Trigonal In3NAsSb from first principles

In3NAsSb was derived from Ga3NAsSb (P3m1; itself made from GaAs by substitution) by replacing Ga by In.

Method
The geometry is from PBEsol (our DFT code, 420 eV cutoff) under symmetry constraints. Values from the machine-learned potential PET-MAD-S 1.6 follow a separate relaxation.

Computing times, on virtual CPUs of a shared Intel Xeon (Granite Rapids) server
Method | k-points | One run
PBEsol (our DFT code) | 9×9×2 | 2.4 min on 1 CPU
r2SCAN (VASP) | 9×9×2 | not given
HSE03 (our DFT code) | 5×5×1 | 3.4 min on 2 CPUs
PET-MAD-S 1.6 | n/a | under 1 s on 1 CPU
One run is the wall time to compute the 12-atom cell from scratch, at fixed geometry with those k-points, plus any analysis of its bands, orbitals and charges, which differs between methods.

The density of states is a broadened average over interpolated bands, and can be 20% or more from the value at the Fermi level itself.

Structure
The crystal is trigonal (P3m1). Its primitive cell in POSCAR format:
In3NAsSb
1.0
4.1056 0 0
-2.0528 3.5555 0
0 0 20.8672
N In As Sb
2 6 2 2
Direct
0 0 0.6406
0.3333 0.6667 0.7676
0 0 0.9915
0.3333 0.6667 0.1649
0.6667 0.3333 0.3646
0 0 0.538
0.3333 0.6667 0.6643
0.6667 0.3333 0.7882
0 0 0.1166
0.6667 0.3333 0.4876
0.3333 0.6667 0.2993
0.6667 0.3333 0.9269

Properties
Method | Formation energy (eV/atom) | Volume per atom (Å³) | Bulk modulus (GPa) | Density of states within 0.4 eV of E_F (states/eV per atom)
PBEsol | 0.170 | 25.38 | n/a | 0.15
PET-MAD-S 1.6 | 0.027 | 25.52 | 60 | n/a

It has no band gap in PBEsol.

Stability
At 0 K, PET-MAD-S 1.6 finds no imaginary vibration in a supercell of 48 atoms. In PBEsol it is unstable against its elements.